Relaxed structures: ZrS2

Biaxial strain was applied to ZrS2 in the (0001) plane. Positive strain is tensile. The atoms and the rest of the lattice relaxed, so that the only stress is the imposed one.

ZrS2 (R-3m), relaxed in rev-vdW-DF2 (Quantum ESPRESSO):
{"group": "R-3m", "cell": {"a": 3.66, "c": 35.386}, "sites": [["S", "6c", 0, 0, 0.2099], ["S", "6c", 0, 0, 0.3744], ["Zr", "6c", 0, 0, 0.0823]]}

ZrS2 (R-3m), -2% biaxial strain in the (0001) plane, relaxed in r2SCAN+D3(BJ) (VASP):
{"group": "R-3m", "cell": {"a": 3.599, "c": 35.737}, "sites": [["S", "6c", 0, 0, 0.2098], ["S", "6c", 0, 0, 0.3745], ["Zr", "6c", 0, 0, 0.0824]]}

ZrS2 (R-3m), -2% biaxial strain in the (0001) plane, relaxed in rev-vdW-DF2 (Quantum ESPRESSO):
{"group": "R-3m", "cell": {"a": 3.587, "c": 35.729}, "sites": [["S", "6c", 0, 0, 0.2095], ["S", "6c", 0, 0, 0.3737], ["Zr", "6c", 0, 0, 0.0821]]}

ZrS2 (R-3m), -1% biaxial strain in the (0001) plane, relaxed in r2SCAN+D3(BJ) (VASP):
{"group": "R-3m", "cell": {"a": 3.636, "c": 35.562}, "sites": [["S", "6c", 0, 0, 0.21], ["S", "6c", 0, 0, 0.3748], ["Zr", "6c", 0, 0, 0.0824]]}

ZrS2 (R-3m), -1% biaxial strain in the (0001) plane, relaxed in rev-vdW-DF2 (Quantum ESPRESSO):
{"group": "R-3m", "cell": {"a": 3.624, "c": 35.56}, "sites": [["S", "6c", 0, 0, 0.2097], ["S", "6c", 0, 0, 0.3741], ["Zr", "6c", 0, 0, 0.0822]]}

ZrS2 (R-3m), +1% biaxial strain in the (0001) plane, relaxed in r2SCAN+D3(BJ) (VASP):
{"group": "R-3m", "cell": {"a": 3.71, "c": 35.199}, "sites": [["S", "6c", 0, 0, 0.2104], ["S", "6c", 0, 0, 0.3754], ["Zr", "6c", 0, 0, 0.0825]]}

ZrS2 (R-3m), +1% biaxial strain in the (0001) plane, relaxed in rev-vdW-DF2 (Quantum ESPRESSO):
{"group": "R-3m", "cell": {"a": 3.697, "c": 35.213}, "sites": [["S", "6c", 0, 0, 0.2102], ["S", "6c", 0, 0, 0.3748], ["Zr", "6c", 0, 0, 0.0823]]}

ZrS2 (R-3m), +2% biaxial strain in the (0001) plane, relaxed in r2SCAN+D3(BJ) (VASP):
{"group": "R-3m", "cell": {"a": 3.746, "c": 35.002}, "sites": [["S", "6c", 0, 0, 0.2106], ["S", "6c", 0, 0, 0.3758], ["Zr", "6c", 0, 0, 0.0826]]}

ZrS2 (R-3m), +2% biaxial strain in the (0001) plane, relaxed in rev-vdW-DF2 (Quantum ESPRESSO):
{"group": "R-3m", "cell": {"a": 3.734, "c": 35.005}, "sites": [["S", "6c", 0, 0, 0.2103], ["S", "6c", 0, 0, 0.3751], ["Zr", "6c", 0, 0, 0.0824]]}

ZrS2 (R-3m), +2% biaxial strain in the (0001) plane, other dimensions held, relaxed in r2SCAN+D3(BJ) (VASP):
{"group": "R-3m", "cell": {"a": 3.746, "c": 35.388}, "sites": [["S", "6c", 0, 0, 0.2111], ["S", "6c", 0, 0, 0.3761], ["Zr", "6c", 0, 0, 0.0826]]}

ZrS2 (R-3m), +2% biaxial strain in the (0001) plane, other dimensions held, relaxed in rev-vdW-DF2 (Quantum ESPRESSO):
{"group": "R-3m", "cell": {"a": 3.734, "c": 35.386}, "sites": [["S", "6c", 0, 0, 0.2108], ["S", "6c", 0, 0, 0.3755], ["Zr", "6c", 0, 0, 0.0824]]}
